Relaxed structures: ZnAl2O4

The amount of Ag in ZnAl2O4 was varied, by putting it in place of one Al atom in cells of 56 and 14 atoms. In each cell the atoms and the lattice relaxed.

Ag substituting for Al in ZnAl2O4 (Fd-3m), 6.25% Ag, spin-polarized, relaxed in r2SCAN:
{"group": "R-3m", "cell": {"a": 11.449, "c": 14.178}, "sites": [["Ag", "3b", 0, 0, 0.5], ["Al", "9d", 0, 0.5, 0.5], ["Al", "18f", 0, 0.2502, 0], ["Al", "18h", 0.0837, 0.1674, 0.6719], ["O", "6c", 0, 0, 0.2598], ["O", "18h", 0.0017, 0.5009, 0.2652], ["O", "18h", 0.0793, 0.1586, 0.3981], ["O", "18h", 0.0928, 0.1856, 0.9223], ["O", "36i", 0.0197, 0.2612, 0.7473], ["Zn", "6c", 0, 0, 0.1223], ["Zn", "18h", 0.0016, 0.5008, 0.8732]]}

Ag substituting for Al in ZnAl2O4 (Fd-3m), 6.25% Ag, spin-polarized, relaxed in PBEsol:
{"group": "R-3m", "cell": {"a": 11.467, "c": 14.186}, "sites": [["Ag", "3b", 0, 0, 0.5], ["Al", "9d", 0, 0.5, 0.5], ["Al", "18f", 0, 0.2502, 0], ["Al", "18h", 0.0837, 0.1673, 0.6715], ["O", "6c", 0, 0, 0.2599], ["O", "18h", 0.0016, 0.5008, 0.2649], ["O", "18h", 0.0795, 0.1589, 0.3986], ["O", "18h", 0.0927, 0.1854, 0.9222], ["O", "36i", 0.0194, 0.261, 0.7473], ["Zn", "6c", 0, 0, 0.1225], ["Zn", "18h", 0.0017, 0.5008, 0.8733]]}

Ag substituting for Al in ZnAl2O4 (Fd-3m), 6.25% Ag, spin-polarized, relaxed in r2SCAN+D4:
{"group": "R-3m", "cell": {"a": 11.419, "c": 14.143}, "sites": [["Ag", "3b", 0, 0, 0.5], ["Al", "9d", 0, 0.5, 0.5], ["Al", "18f", 0, 0.2503, 0], ["Al", "18h", 0.0837, 0.1674, 0.6719], ["O", "6c", 0, 0, 0.2597], ["O", "18h", 0.0018, 0.5009, 0.2652], ["O", "18h", 0.0794, 0.1587, 0.3982], ["O", "18h", 0.0928, 0.1856, 0.9223], ["O", "36i", 0.0196, 0.2612, 0.7474], ["Zn", "6c", 0, 0, 0.1223], ["Zn", "18h", 0.0015, 0.5008, 0.8731]]}

Ag substituting for Al in ZnAl2O4 (Fd-3m), 25% Ag, relaxed in r2SCAN:
{"group": "R-3m", "cell": {"a": 5.759, "c": 14.757}, "sites": [["Ag", "3a", 0, 0, 0], ["Al", "9d", 0, 0.5, 0.5], ["O", "6c", 0, 0, 0.238], ["O", "18h", 0.0212, 0.5106, 0.7659], ["Zn", "6c", 0, 0, 0.3733]]}

Ag substituting for Al in ZnAl2O4 (Fd-3m), 25% Ag, relaxed in PBEsol:
{"group": "R-3m", "cell": {"a": 5.769, "c": 14.713}, "sites": [["Ag", "3a", 0, 0, 0], ["Al", "9d", 0, 0.5, 0.5], ["O", "6c", 0, 0, 0.238], ["O", "18h", 0.0208, 0.5104, 0.7654], ["Zn", "6c", 0, 0, 0.3731]]}

Ag substituting for Al in ZnAl2O4 (Fd-3m), 25% Ag, relaxed in r2SCAN+D4:
{"group": "R-3m", "cell": {"a": 5.742, "c": 14.722}, "sites": [["Ag", "3a", 0, 0, 0], ["Al", "9d", 0, 0.5, 0.5], ["O", "6c", 0, 0, 0.238], ["O", "18h", 0.0208, 0.5104, 0.7658], ["Zn", "6c", 0, 0, 0.3731]]}
